Relaxed structures: BaAg2Pd

Superlattices of BaAg2Pd and SrAg2Pd were built with (001) interfaces. Each has n planes of Ba and then n of Sr, and n was varied. Indices refer to the conventional cell of the ordered crystal (Cmcm). Each stands free: its atoms and lattice relaxed, so the two kinds of layer share one in-plane lattice. The two pure crystals are given unstrained, in the same structure.

BaSrAg4Pd2 (Amm2), 1 + 1 superlattice, relaxed in PBEsol (VASP):
{"group": "Amm2", "cell": {"a": 7.644, "b": 4.485, "c": 10.413}, "sites": [["Ag", "4c", 0.1867, 0, 0.3487], ["Ag", "4c", 0.307, 0, 0.6503], ["Ba", "2b", 0.5, 0, 0.9353], ["Pd", "2a", 0, 0, 0.7807], ["Pd", "2b", 0.5, 0, 0.2192], ["Sr", "2a", 0, 0, 0.0668]]}

BaSrAg4Pd2 (C2/m), 2 + 2 superlattice, relaxed in PBEsol (VASP):
{"group": "C2/m", "cell": {"a": 10.433, "b": 4.518, "c": 15.139, "beta": 91.29}, "sites": [["Ag", "4i", 0.1329, 0.5, 0.2864], ["Ag", "4i", 0.1358, 0.5, 0.4716], ["Ag", "4i", 0.1576, 0.5, 0.7728], ["Ag", "4i", 0.1708, 0.5, 0.9661], ["Ba", "4i", 0.0545, 0, 0.1276], ["Pd", "4i", 0.2074, 0, 0.38], ["Pd", "4i", 0.2285, 0, 0.8663], ["Sr", "4i", 0.0806, 0, 0.6216]]}

SrAg2Pd (Cmcm), relaxed in r2SCAN (VASP):
{"group": "Cmcm", "cell": {"a": 4.549, "b": 10.333, "c": 7.529}, "sites": [["Ag", "8f", 0, 0.3611, 0.559], ["Pd", "4c", 0, 0.215, 0.25], ["Sr", "4c", 0, 0.074, 0.75]]}

SrAg2Pd (Cmcm), relaxed in PBEsol (VASP):
{"group": "Cmcm", "cell": {"a": 4.488, "b": 10.192, "c": 7.465}, "sites": [["Ag", "8f", 0, 0.36, 0.5592], ["Pd", "4c", 0, 0.2161, 0.25], ["Sr", "4c", 0, 0.0727, 0.75]]}
